Relaxed structures from a DFT study of P on N's site in BN (P63/mmc)

They can include metastable forms and reference structures, such as a clean host or a free molecule. Learned potentials proposed many of the starting structures, and made any amorphous part.

A periodic cell (B48N47P), relaxed in r2SCAN+rVV10:
96
Lattice="3.7508 -6.4965 6.5286 -7.5016 0 6.5286 -5.001 -8.662 0" pbc="T T T"
B -3.75 -9.384 1.591
N -6.253 -7.939 1.559
N -3.75 -7.94 1.578
B -5.001 -7.217 1.566
B -2.498 -7.22 1.614
N -5.002 -5.773 1.569
N -2.497 -5.776 1.592
B -3.749 -5.054 1.575
B -1.245 -5.056 1.627
N -3.751 -3.609 1.573
N -1.248 -3.613 1.585
B -2.499 -2.889 1.565
B 0.003 -2.889 1.606
N -2.502 -1.444 1.557
N 0 -1.445 1.573
B -1.251 -0.721 1.56
B -7.519 -10.117 4.684
N -8.765 -9.383 4.735
N -6.269 -9.416 4.704
B -8.787 -7.94 4.742
N -7.55 -7.214 4.722
N -6.277 -5.005 4.742
N -3.732 -5.017 4.723
B -3.748 -3.585 4.698
N -2.498 -2.886 4.685
N -4.998 -11.553 4.788
N -2.487 -11.568 4.841
B -4.995 -10.114 4.759
B -2.469 -10.136 4.786
N -3.716 -9.427 4.756
N -1.229 -9.394 4.83
B -1.208 -7.948 4.814
N -2.445 -7.222 4.774
B -7.514 -5.764 4.781
B -2.49 -5.772 4.78
N -1.245 -5.05 4.808
B -6.269 -3.572 4.773
B -1.249 -3.608 4.762
N -5.006 -2.873 4.754
B -5.01 -1.436 4.803
B -3.747 -12.273 4.856
B -6.385 -8.012 4.949
N 0.02 -7.213 4.894
B 0.006 -5.771 4.883
N 1.25 -5.048 4.926
B -3.613 -8.02 4.989
B -5.005 -5.621 4.966
P -5.005 -7.221 5.818
B -3.753 -13.713 8.102
N -3.753 -12.268 8.123
B -2.501 -11.547 8.133
N -10.001 -10.106 8.149
B -0.003 -7.218 8.117
N -0.004 -5.774 8.113
N -6.253 -12.271 8.161
B -7.502 -11.549 8.194
B -5.002 -11.545 8.17
N -7.501 -10.105 8.223
N -2.502 -10.103 8.189
B -8.751 -9.384 8.194
B -1.251 -9.383 8.155
N -8.748 -7.941 8.207
N -1.253 -7.94 8.179
B -1.255 -5.053 8.165
N -6.25 -3.612 8.209
N -3.751 -3.61 8.226
B -5 -2.888 8.195
N -5.001 -10.102 8.265
B -6.253 -9.382 8.332
B -3.748 -9.381 8.316
B -7.499 -7.223 8.326
B -2.501 -7.222 8.312
N -7.496 -5.778 8.263
N -2.505 -5.777 8.262
B -6.247 -5.052 8.328
B -3.754 -5.052 8.334
N -6.259 -7.946 8.485
N -3.741 -7.946 8.473
B -5 -7.219 8.472
N -5 -5.765 8.488
B -7.511 -14.434 11.431
N -6.27 -13.712 11.358
B -8.742 -12.28 11.427
B -6.253 -12.271 11.388
N -7.496 -11.552 11.422
N -5.006 -11.542 11.367
B -7.487 -10.11 11.419
B -5.002 -10.099 11.419
N -3.762 -9.363 11.404
N -2.502 -7.211 11.431
N -8.755 -13.716 11.476
N -6.245 -9.379 11.461
B -6.239 -7.936 11.469
B -3.752 -7.926 11.456
N -4.997 -7.21 11.511
B -5.004 -5.771 11.485

A periodic cell (B48N47P, charge +2), relaxed in r2SCAN+rVV10:
96
Lattice="3.7508 -6.4965 6.5286 -7.5016 0 6.5286 -5.001 -8.662 0" pbc="T T T"
N -6.263 -7.946 1.516
N -3.739 -7.947 1.528
B -5.001 -7.212 1.493
N -5.001 -5.761 1.468
B -3.739 -5.038 1.53
B -3.741 -9.406 1.578
B -2.477 -7.214 1.565
N -2.503 -5.776 1.578
B -1.246 -5.052 1.625
N -3.751 -3.607 1.585
N -1.252 -3.609 1.636
B -2.5 -2.889 1.613
B 0.002 -2.895 1.637
N -2.503 -1.446 1.611
N 0 -1.442 1.597
B -1.258 -0.742 1.564
P -4.996 -7.231 3.813
B -5.006 -5.545 4.539
B -6.448 -8.051 4.576
B -3.55 -8.058 4.58
N -3.716 -9.436 4.831
N -7.564 -7.22 4.807
N -2.439 -7.224 4.823
B -7.526 -5.761 4.81
B -2.481 -5.766 4.848
N -6.281 -4.997 4.785
N -3.732 -5.011 4.827
B -4.999 -10.129 4.864
B -2.463 -10.144 4.949
N -6.278 -9.422 4.857
B -1.197 -7.954 4.946
B 0.009 -5.779 4.948
N -1.245 -5.054 4.944
B -3.743 -12.28 4.952
N -4.998 -11.556 4.951
N -2.488 -11.57 4.974
B -7.527 -10.127 5.02
N -8.763 -9.386 5.024
N -1.232 -9.394 4.963
B -8.802 -7.947 4.964
N 0.025 -7.219 4.965
N 1.25 -5.053 4.954
B -6.272 -3.561 4.951
B -3.747 -3.579 5.008
B -1.251 -3.611 4.987
N -5.005 -2.877 5.013
B -5.013 -1.438 5.015
N -2.499 -2.89 5.068
B -3.773 -13.711 8.086
N -3.749 -12.272 8.1
B -2.511 -11.533 8.053
N -2.501 -10.102 8.107
B -1.251 -9.38 8.127
N -8.748 -7.943 8.15
B -0.004 -7.221 8.15
N -0.004 -5.777 8.147
N -6.249 -12.273 8.198
B -7.502 -11.554 8.21
B -5.006 -11.547 8.159
N -9.999 -10.109 8.168
N -7.5 -10.108 8.2
N -4.999 -10.106 8.166
B -8.746 -9.389 8.175
B -6.25 -9.382 8.19
B -3.751 -9.378 8.153
N -6.25 -7.941 8.184
N -3.752 -7.939 8.18
N -1.251 -7.94 8.164
B -7.493 -7.22 8.172
B -5.001 -7.217 8.195
B -2.504 -7.216 8.186
N -7.503 -5.776 8.176
N -5.002 -5.775 8.207
N -2.502 -5.776 8.202
B -6.248 -5.054 8.199
B -3.751 -5.054 8.211
B -1.258 -5.054 8.185
N -6.252 -3.609 8.195
N -3.75 -3.611 8.213
B -4.998 -2.894 8.197
N -5.007 -11.545 11.432
B -7.512 -14.442 11.521
N -8.755 -13.72 11.549
N -6.274 -13.713 11.513
B -8.742 -12.281 11.507
B -6.259 -12.272 11.469
N -7.499 -11.553 11.484
B -7.487 -10.113 11.478
B -5.004 -10.097 11.461
N -6.247 -9.383 11.47
N -3.764 -9.364 11.498
B -6.236 -7.942 11.479
B -3.757 -7.927 11.496
N -4.999 -7.212 11.483
N -2.506 -7.216 11.52
B -5.007 -5.776 11.496

A periodic cell (B48N47P, charge -2), relaxed in r2SCAN+rVV10:
96
Lattice="3.7508 -6.4965 6.5286 -7.5016 0 6.5286 -5.001 -8.662 0" pbc="T T T"
B -3.751 -9.381 1.589
N -6.255 -7.94 1.557
N -3.75 -7.942 1.566
B -5.001 -7.219 1.602
B -2.501 -7.222 1.615
N -4.999 -5.775 1.565
N -2.497 -5.776 1.574
B -3.749 -5.056 1.578
B -1.24 -5.061 1.613
N -3.748 -3.611 1.575
N -1.247 -3.612 1.577
B -2.498 -2.89 1.567
B 0.003 -2.886 1.604
N -2.5 -1.445 1.562
N 0 -1.442 1.561
B -1.25 -0.719 1.565
B -7.476 -10.113 4.725
N -6.235 -9.407 4.714
N -7.508 -7.211 4.731
N -3.722 -5.051 4.739
B -3.73 -3.622 4.739
N -2.48 -2.896 4.72
N -4.981 -11.567 4.792
N -2.484 -11.564 4.844
B -4.985 -10.118 4.758
B -2.492 -10.116 4.806
N -8.737 -9.388 4.776
N -3.731 -9.412 4.762
N -1.236 -9.388 4.848
B -8.737 -7.937 4.771
B -1.236 -7.936 4.822
N -2.468 -7.216 4.773
B -7.497 -5.774 4.777
B -2.48 -5.779 4.777
N -1.223 -5.056 4.807
N -6.257 -5.043 4.757
B -6.245 -3.617 4.794
B -1.229 -3.619 4.774
N -4.986 -2.891 4.791
B -4.981 -1.451 4.826
B -3.736 -12.283 4.852
N 0.02 -7.221 4.881
B 0.018 -5.779 4.871
N 1.27 -5.062 4.912
B -6.251 -7.951 4.958
B -3.723 -7.957 4.989
B -4.991 -5.763 4.98
P -4.995 -7.223 6.111
B -3.753 -13.713 8.104
N -3.751 -12.269 8.105
B -2.497 -11.549 8.139
N -10.003 -10.105 8.146
B -5.003 -7.219 8.111
B -0.002 -7.221 8.13
N -0.004 -5.776 8.113
N -6.251 -12.271 8.151
B -7.503 -11.548 8.201
B -5 -11.538 8.155
N -7.506 -10.11 8.24
N -5.001 -10.1 8.248
N -2.495 -10.11 8.206
B -8.752 -9.384 8.201
B -1.249 -9.385 8.173
N -8.758 -7.944 8.216
N -1.244 -7.943 8.207
N -7.496 -5.779 8.239
N -2.506 -5.777 8.248
B -1.26 -5.057 8.157
N -6.253 -3.601 8.214
N -3.75 -3.603 8.239
B -5 -2.885 8.2
B -6.26 -9.37 8.329
B -3.74 -9.371 8.316
B -7.496 -7.234 8.319
B -2.507 -7.234 8.316
B -3.768 -5.052 8.326
B -6.237 -5.049 8.316
N -6.277 -7.955 8.476
N -3.726 -7.954 8.47
N -5.003 -5.743 8.469
B -7.487 -14.443 11.422
N -6.244 -13.716 11.364
B -8.739 -12.279 11.42
B -6.243 -12.272 11.386
N -7.493 -11.551 11.419
N -5.003 -11.546 11.36
B -7.494 -10.105 11.416
B -4.992 -10.107 11.403
N -6.24 -9.387 11.444
N -3.742 -9.384 11.392
B -6.236 -7.943 11.428
B -3.737 -7.944 11.417
N -2.482 -7.223 11.423
B -4.985 -5.784 11.447
N -8.736 -13.721 11.457
N -4.984 -7.224 11.472

A periodic cell (B48N47P, charge -1, atomic moments summing to 0.4 μB), relaxed in r2SCAN+rVV10:
96
Lattice="3.7508 -6.4965 6.5286 -7.5016 0 6.5286 -5.001 -8.662 0" pbc="T T T"
B -3.752 -9.382 1.594
N -6.254 -7.939 1.56
N -3.752 -7.94 1.575
B -5.002 -7.218 1.578
B -2.501 -7.221 1.619
N -5 -5.775 1.572
N -2.496 -5.776 1.587
B -3.748 -5.056 1.581
B -1.239 -5.06 1.619
N -3.747 -3.612 1.58
N -1.247 -3.613 1.584
B -2.496 -2.89 1.571
B 0.002 -2.886 1.609
N -2.5 -1.445 1.566
N -0.001 -1.442 1.571
B -1.251 -0.719 1.564
B -7.505 -10.112 4.72
N -6.26 -9.406 4.749
B -3.747 -3.596 4.734
N -2.496 -2.887 4.71
B -3.746 -12.272 4.849
N -4.995 -11.554 4.795
N -2.489 -11.559 4.838
B -4.996 -10.111 4.788
B -2.486 -10.121 4.803
N -8.756 -9.379 4.764
N -3.73 -9.412 4.791
N -1.238 -9.386 4.84
B -8.77 -7.932 4.771
B -1.225 -7.938 4.821
N -7.533 -7.211 4.771
N -2.462 -7.216 4.803
B -7.513 -5.766 4.813
B -2.49 -5.771 4.805
N -6.272 -5.023 4.791
N -3.732 -5.027 4.77
N -1.24 -5.047 4.81
B -6.263 -3.591 4.795
B -1.244 -3.608 4.773
N -5.004 -2.875 4.78
B -5.001 -1.436 4.813
N 0.017 -7.214 4.875
B 0.005 -5.772 4.868
N 1.25 -5.049 4.905
B -6.338 -7.987 5.023
B -3.659 -7.991 5.046
B -5.001 -5.668 5.04
P -4.999 -7.223 6.017
B -3.753 -13.713 8.106
N -3.753 -12.269 8.119
B -2.499 -11.549 8.143
B 0 -7.219 8.129
N -0.004 -5.774 8.117
N -6.253 -12.27 8.158
B -7.504 -11.547 8.203
B -5.002 -11.541 8.163
N -10.005 -10.105 8.156
N -7.506 -10.108 8.238
N -5.001 -10.101 8.244
N -2.495 -10.11 8.207
B -8.754 -9.384 8.205
B -1.247 -9.386 8.171
N -8.758 -7.943 8.22
N -1.244 -7.943 8.199
B -5.001 -7.219 8.168
N -7.494 -5.779 8.237
N -2.506 -5.777 8.241
B -1.259 -5.055 8.16
N -6.253 -3.603 8.216
N -3.751 -3.605 8.238
B -5.001 -2.886 8.204
B -6.259 -9.375 8.318
B -3.741 -9.377 8.305
B -7.498 -7.231 8.311
B -2.502 -7.23 8.301
B -3.763 -5.051 8.317
B -6.239 -5.049 8.31
N -6.272 -7.953 8.449
N -3.727 -7.954 8.438
N -5.001 -5.751 8.448
B -7.506 -14.437 11.415
N -6.265 -13.709 11.361
B -8.747 -12.278 11.414
B -6.255 -12.266 11.387
N -7.503 -11.548 11.415
N -5.011 -11.539 11.371
B -7.496 -10.104 11.411
B -5.003 -10.098 11.405
N -6.249 -9.379 11.44
N -3.757 -9.37 11.39
B -6.239 -7.935 11.43
B -3.754 -7.931 11.42
N -2.5 -7.215 11.415
B -5.004 -5.77 11.447
N -8.751 -13.717 11.452
N -4.996 -7.209 11.473

A periodic cell (B48N47P, charge +1, atomic moments summing to 0.6 μB), relaxed in r2SCAN+rVV10:
96
Lattice="3.7508 -6.4965 6.5286 -7.5016 0 6.5286 -5.001 -8.662 0" pbc="T T T"
B -3.752 -9.383 1.603
N -6.253 -7.94 1.58
N -3.752 -7.94 1.599
B -5.002 -7.219 1.585
B -2.504 -7.219 1.623
N -5.001 -5.775 1.593
N -2.499 -5.776 1.607
B -3.751 -5.055 1.588
B -1.252 -5.053 1.628
N -3.75 -3.61 1.582
N -1.249 -3.611 1.591
B -2.499 -2.888 1.573
B -0.001 -2.885 1.611
N -2.501 -1.444 1.568
N -0.001 -1.443 1.591
B -1.25 -0.721 1.574
B -7.528 -10.119 4.721
N -8.768 -9.383 4.738
B -3.748 -3.573 4.741
N -2.499 -2.884 4.699
B -3.744 -12.274 4.849
N -4.997 -11.552 4.814
N -2.487 -11.569 4.831
B -4.995 -10.121 4.849
B -2.459 -10.142 4.813
N -6.274 -9.421 4.824
N -1.225 -9.394 4.823
B -1.195 -7.952 4.829
B -8.8 -7.942 4.78
N -1.243 -5.048 4.83
B -6.27 -3.561 4.806
B -1.249 -3.606 4.781
N -5.007 -2.868 4.758
B -5.017 -1.43 4.777
N -3.712 -9.432 4.866
N -7.559 -7.216 4.864
N -2.435 -7.221 4.883
N 0.027 -7.213 4.853
B -7.519 -5.761 4.892
B -2.482 -5.766 4.874
B 0.009 -5.772 4.863
N -6.278 -4.998 4.888
N -3.727 -5.007 4.859
N 1.25 -5.048 4.884
B -6.433 -8.041 5.095
B -3.56 -8.048 5.115
B -5.002 -5.56 5.126
P -4.995 -7.227 5.883
B -3.75 -13.715 8.115
N -3.751 -12.27 8.138
B -2.498 -11.553 8.143
B 0.003 -7.218 8.12
N -0.002 -5.774 8.12
N -6.252 -12.271 8.153
B -5 -11.552 8.166
B -7.501 -11.55 8.181
N -10.003 -10.106 8.155
N -7.503 -10.106 8.201
N -5 -10.103 8.23
N -2.499 -10.108 8.184
B -8.755 -9.385 8.186
B -1.247 -9.386 8.151
N -8.753 -7.941 8.201
N -1.249 -7.941 8.165
N -7.499 -5.776 8.234
N -2.503 -5.776 8.219
B -1.248 -5.052 8.156
N -6.252 -3.608 8.197
N -3.751 -3.608 8.205
B -5.001 -2.885 8.186
B -6.255 -9.394 8.273
B -3.744 -9.394 8.264
N -3.74 -7.946 8.35
B -7.513 -7.218 8.274
B -2.488 -7.217 8.254
B -6.256 -5.043 8.279
B -3.745 -5.044 8.277
N -6.26 -7.946 8.358
B -5 -7.216 8.362
N -5.001 -5.763 8.372
N -6.274 -13.71 11.346
B -7.515 -14.433 11.386
N -8.756 -13.715 11.423
B -8.741 -12.28 11.397
B -6.255 -12.27 11.384
N -7.497 -11.552 11.398
N -5.005 -11.543 11.394
B -7.483 -10.113 11.391
B -5.001 -10.098 11.399
N -6.243 -9.38 11.409
N -3.763 -9.36 11.368
B -6.235 -7.939 11.409
B -3.757 -7.923 11.393
N -4.999 -7.206 11.416
N -2.509 -7.209 11.372
B -5.004 -5.767 11.425

A periodic cell (B100N99P), relaxed in r2SCAN+rVV10:
200
Lattice="12.5026 0 0 6.2513 10.8276 0 0 0 13.0573" pbc="T T T"
N 1.25 0.722 1.607
N 3.751 0.722 1.592
N 6.251 0.722 1.582
N 8.751 0.722 1.587
N 11.252 0.723 1.602
B 2.5 1.444 1.602
B 5.001 1.444 1.587
B 7.501 1.444 1.583
B 10.003 1.444 1.597
B 12.502 1.444 1.607
N 2.501 2.888 1.601
N 5.001 2.888 1.59
N 7.502 2.888 1.588
N 10.002 2.888 1.597
N 12.502 2.888 1.607
B 3.75 3.61 1.592
B 6.251 3.61 1.588
B 8.752 3.609 1.59
B 11.253 3.609 1.601
B 13.752 3.609 1.602
N 3.751 5.053 1.59
N 6.251 5.053 1.589
N 8.752 5.053 1.588
N 11.252 5.054 1.591
N 13.753 5.054 1.593
B 5.001 5.775 1.587
B 7.502 5.775 1.587
B 10.002 5.775 1.586
B 12.502 5.775 1.587
B 15.003 5.775 1.587
N 5.001 7.219 1.586
N 7.502 7.219 1.587
N 10.002 7.219 1.583
N 12.502 7.219 1.581
N 15.003 7.219 1.582
B 6.251 7.941 1.588
B 8.752 7.941 1.585
B 11.252 7.941 1.58
B 13.752 7.941 1.579
B 16.253 7.941 1.583
N 6.251 9.384 1.596
N 8.752 9.384 1.591
N 11.252 9.384 1.58
N 13.752 9.384 1.578
N 16.253 9.384 1.587
B 7.501 10.107 1.599
B 10.002 10.106 1.586
B 12.502 10.106 1.579
B 15.003 10.106 1.582
B 17.504 10.107 1.597
B 8.721 0.719 4.738
N 9.958 1.444 4.735
N 13.773 3.65 4.749
N 11.232 3.652 4.745
B 11.242 5.085 4.748
B 13.764 5.084 4.741
B 16.234 9.362 4.728
N 17.48 10.072 4.734
B 3.781 0.719 4.76
B 6.252 0.721 4.807
N 2.544 1.444 4.756
N 5.014 1.448 4.799
N 7.489 1.448 4.787
B 2.511 2.896 4.782
B 5.006 2.89 4.816
B 7.497 2.891 4.812
B 9.992 2.896 4.773
N 3.757 3.614 4.802
N 6.252 3.613 4.842
N 8.746 3.615 4.799
B 3.754 5.058 4.803
B 6.252 5.055 4.842
B 8.749 5.059 4.811
N 5.003 5.776 4.827
N 7.5 5.776 4.838
N 9.994 5.788 4.79
N 12.503 5.79 4.768
N 15.011 5.787 4.776
B 5 7.216 4.795
B 7.504 7.216 4.809
B 10.005 7.222 4.807
B 12.503 7.227 4.807
B 15.001 7.222 4.786
N 6.252 7.936 4.79
N 8.757 7.93 4.793
N 11.254 7.943 4.825
N 13.752 7.943 4.808
N 16.249 7.93 4.764
B 6.251 9.374 4.771
B 8.772 9.363 4.756
B 11.258 9.383 4.818
B 13.748 9.383 4.802
N 7.526 10.07 4.752
N 10.014 10.101 4.784
N 12.503 10.107 4.823
N 14.992 10.101 4.756
B 1.376 0.651 4.984
B 11.126 0.651 4.97
B 12.502 3.035 4.98
P 12.499 1.444 5.864
N 6.252 0.722 8.13
N 4.999 2.887 8.146
N 7.504 2.886 8.147
B 6.251 3.608 8.131
N 6.252 5.052 8.123
N 8.754 5.051 8.146
B 5.001 5.775 8.137
B 7.502 5.774 8.131
N 7.501 7.22 8.147
N 10.002 7.218 8.132
N 12.503 7.217 8.143
N 15.004 7.218 8.145
B 11.253 7.939 8.135
B 13.753 7.94 8.142
N 11.252 9.384 8.134
N 13.754 9.384 8.141
B 12.503 10.105 8.134
N 3.749 0.722 8.221
N 8.754 0.722 8.229
B 4.999 1.442 8.159
B 7.504 1.442 8.162
B 3.747 3.607 8.19
B 8.756 3.606 8.187
N 3.75 5.051 8.156
N 11.254 5.05 8.231
N 13.752 5.051 8.237
B 10.004 5.773 8.163
B 12.503 5.774 8.206
B 15.002 5.773 8.174
N 5.002 7.22 8.155
B 6.252 7.944 8.19
B 8.752 7.941 8.16
B 16.254 7.941 8.173
N 8.751 9.385 8.223
N 16.255 9.385 8.234
B 10.002 10.105 8.194
B 15.004 10.105 8.203
N 2.498 2.885 8.295
N 10.006 2.885 8.295
N 6.252 9.387 8.295
B 2.5 1.44 8.352
B 10.003 1.44 8.357
B 11.256 3.61 8.358
B 13.75 3.61 8.36
B 7.505 10.107 8.353
B 17.502 10.107 8.358
N 1.26 0.716 8.509
N 11.244 0.716 8.514
B 12.503 1.443 8.511
N 12.503 2.897 8.515
B 3.756 0.724 11.437
B 6.256 0.725 11.407
B 8.758 0.725 11.444
N 5.006 1.446 11.416
N 7.507 1.446 11.418
B 5.006 2.891 11.422
B 7.507 2.89 11.421
N 3.755 3.612 11.442
N 6.256 3.612 11.411
N 8.757 3.611 11.437
B 3.756 5.055 11.432
B 6.256 5.056 11.412
B 8.757 5.054 11.422
B 11.258 5.054 11.45
N 5.006 5.777 11.418
N 7.507 5.776 11.411
N 10.008 5.776 11.423
N 12.508 5.777 11.44
N 15.008 5.777 11.434
B 5.006 7.221 11.429
B 7.506 7.22 11.421
B 10.008 7.22 11.409
B 12.508 7.22 11.413
B 15.009 7.221 11.423
N 6.256 7.942 11.439
N 8.757 7.941 11.414
N 11.258 7.942 11.399
N 13.758 7.943 11.41
N 16.258 7.943 11.431
B 8.757 9.386 11.435
B 11.258 9.386 11.401
B 13.758 9.387 11.41
N 10.007 10.107 11.418
N 12.508 10.108 11.397
N 15.008 10.108 11.433
B 1.256 0.723 11.499
B 11.258 0.724 11.503
N 2.507 1.446 11.483
N 10.007 1.446 11.486
N 12.508 1.445 11.528
B 2.506 2.889 11.476
B 10.007 2.889 11.474
B 12.508 2.889 11.506
N 11.257 3.611 11.491
N 13.759 3.611 11.493
B 13.759 5.054 11.457
B 6.257 9.386 11.472
B 16.259 9.387 11.451
N 7.507 10.106 11.48
N 17.509 10.107 11.488

A periodic cell (B100N99P, charge -2), relaxed in r2SCAN+rVV10:
200
Lattice="12.5026 0 0 6.2513 10.8276 0 0 0 13.0573" pbc="T T T"
N 1.249 0.722 1.623
N 3.748 0.722 1.599
N 6.247 0.722 1.593
N 8.747 0.722 1.598
N 11.246 0.722 1.623
B 2.493 1.443 1.623
B 4.996 1.444 1.6
B 7.499 1.444 1.599
B 10.002 1.443 1.621
N 2.497 2.889 1.603
N 4.998 2.888 1.594
N 7.498 2.888 1.594
N 9.998 2.889 1.601
N 12.499 2.892 1.624
B 3.744 3.608 1.602
B 6.248 3.609 1.598
B 8.751 3.609 1.6
B 11.252 3.608 1.622
B 13.745 3.608 1.623
N 3.746 5.055 1.593
N 6.248 5.054 1.592
N 8.748 5.055 1.591
N 11.249 5.056 1.598
N 13.748 5.056 1.599
B 4.996 5.776 1.597
B 7.499 5.777 1.596
B 10 5.776 1.598
B 12.498 5.776 1.603
B 14.997 5.776 1.6
N 4.997 7.22 1.592
N 7.498 7.22 1.591
N 9.999 7.22 1.592
N 12.499 7.221 1.594
N 14.998 7.22 1.593
B 6.247 7.945 1.6
B 8.748 7.943 1.597
B 11.249 7.942 1.598
B 13.748 7.942 1.599
B 16.249 7.943 1.599
N 6.248 9.385 1.6
N 8.75 9.385 1.597
N 11.249 9.385 1.593
N 13.748 9.385 1.594
N 16.248 9.385 1.598
B 7.497 10.111 1.62
B 9.998 10.107 1.602
B 12.499 10.107 1.598
B 14.999 10.107 1.602
B 17.5 10.111 1.621
B 12.499 1.445 1.685
N 9.997 1.451 4.743
N 17.514 10.086 4.744
B 3.754 0.728 4.782
B 6.261 0.723 4.818
B 8.767 0.729 4.768
N 2.523 1.45 4.759
N 5.014 1.444 4.803
N 7.507 1.444 4.796
B 2.514 2.887 4.775
B 5.012 2.887 4.815
B 7.509 2.888 4.812
B 10.005 2.888 4.767
N 3.772 3.613 4.794
N 6.26 3.609 4.837
N 8.749 3.614 4.791
N 11.245 3.615 4.752
N 13.777 3.613 4.754
B 3.763 5.05 4.808
B 6.26 5.05 4.84
B 8.756 5.05 4.812
B 11.256 5.04 4.775
B 13.766 5.04 4.771
N 5.013 5.77 4.828
N 7.508 5.77 4.836
N 10.006 5.774 4.797
N 12.511 5.772 4.803
N 15.017 5.773 4.79
B 5.012 7.212 4.804
B 7.508 7.212 4.811
B 10.008 7.214 4.819
B 12.512 7.209 4.833
B 15.015 7.214 4.808
N 6.26 7.923 4.787
N 8.76 7.932 4.799
N 11.261 7.937 4.841
N 13.763 7.937 4.83
N 16.263 7.932 4.786
B 6.26 9.375 4.768
B 8.75 9.381 4.78
B 11.257 9.384 4.838
B 13.768 9.384 4.829
B 16.274 9.382 4.764
N 7.51 10.085 4.758
N 10.011 10.102 4.811
N 12.512 10.104 4.839
N 15.013 10.103 4.793
B 1.266 0.714 4.998
B 11.255 0.715 4.986
B 12.51 2.893 4.993
P 12.507 1.442 6.161
N 6.246 0.723 8.147
B 6.246 3.609 8.129
N 6.246 5.055 8.12
B 4.994 5.778 8.134
B 7.498 5.778 8.128
N 9.997 7.221 8.147
B 11.247 7.942 8.149
B 12.497 10.107 8.149
B 4.994 1.444 8.175
B 7.498 1.444 8.175
B 12.497 1.445 8.167
N 4.994 2.889 8.154
N 7.498 2.889 8.152
B 3.733 3.604 8.187
B 8.759 3.604 8.181
N 3.744 5.054 8.162
N 8.748 5.054 8.15
B 10 5.777 8.174
B 12.497 5.779 8.226
B 14.995 5.777 8.186
N 4.996 7.223 8.161
N 7.496 7.223 8.152
N 12.497 7.223 8.161
N 14.997 7.221 8.16
B 8.747 7.946 8.174
B 13.747 7.942 8.155
B 16.247 7.945 8.186
B 6.246 7.957 8.186
N 11.249 9.385 8.155
N 13.745 9.385 8.161
B 9.998 10.107 8.219
B 14.996 10.107 8.226
N 3.754 0.721 8.259
N 8.738 0.721 8.261
N 2.49 2.887 8.293
N 10.002 2.887 8.287
N 11.246 5.064 8.261
N 13.749 5.064 8.268
N 6.246 9.392 8.291
N 8.754 9.381 8.258
N 16.241 9.381 8.267
B 2.49 1.431 8.365
B 10.002 1.431 8.362
B 11.263 3.614 8.362
B 13.732 3.614 8.366
B 7.507 10.12 8.363
B 17.487 10.12 8.366
N 1.274 0.708 8.519
N 11.218 0.708 8.516
N 12.497 2.922 8.515
B 3.755 0.722 11.447
B 6.259 0.722 11.425
N 5.009 1.443 11.434
N 7.509 1.442 11.435
B 5.008 2.887 11.433
B 7.509 2.886 11.432
N 6.258 3.608 11.422
N 8.758 3.608 11.448
B 3.759 5.05 11.438
B 6.259 5.051 11.42
B 8.759 5.05 11.432
N 5.009 5.773 11.427
N 7.508 5.773 11.421
N 10.008 5.773 11.437
N 12.51 5.773 11.449
N 15.011 5.772 11.444
B 5.01 7.217 11.436
B 7.508 7.216 11.431
B 10.009 7.216 11.424
B 12.51 7.215 11.425
B 15.012 7.216 11.433
N 6.259 7.937 11.448
N 8.759 7.938 11.431
N 11.259 7.938 11.417
N 13.761 7.938 11.424
N 16.261 7.937 11.442
B 8.756 9.384 11.445
B 11.259 9.383 11.419
B 13.761 9.383 11.425
N 10.009 10.104 11.438
N 12.51 10.105 11.417
N 15.011 10.104 11.446
B 1.254 0.722 11.473
B 8.762 0.722 11.451
B 11.263 0.722 11.475
N 2.509 1.443 11.483
N 10.008 1.443 11.487
N 12.509 1.442 11.504
B 2.506 2.885 11.473
B 10.01 2.885 11.473
B 12.509 2.882 11.477
N 3.759 3.608 11.452
N 11.257 3.608 11.488
N 13.761 3.608 11.488
B 11.259 5.048 11.453
B 13.76 5.048 11.458
B 6.259 9.383 11.47
B 16.264 9.383 11.456
N 7.508 10.102 11.482
N 17.511 10.102 11.484
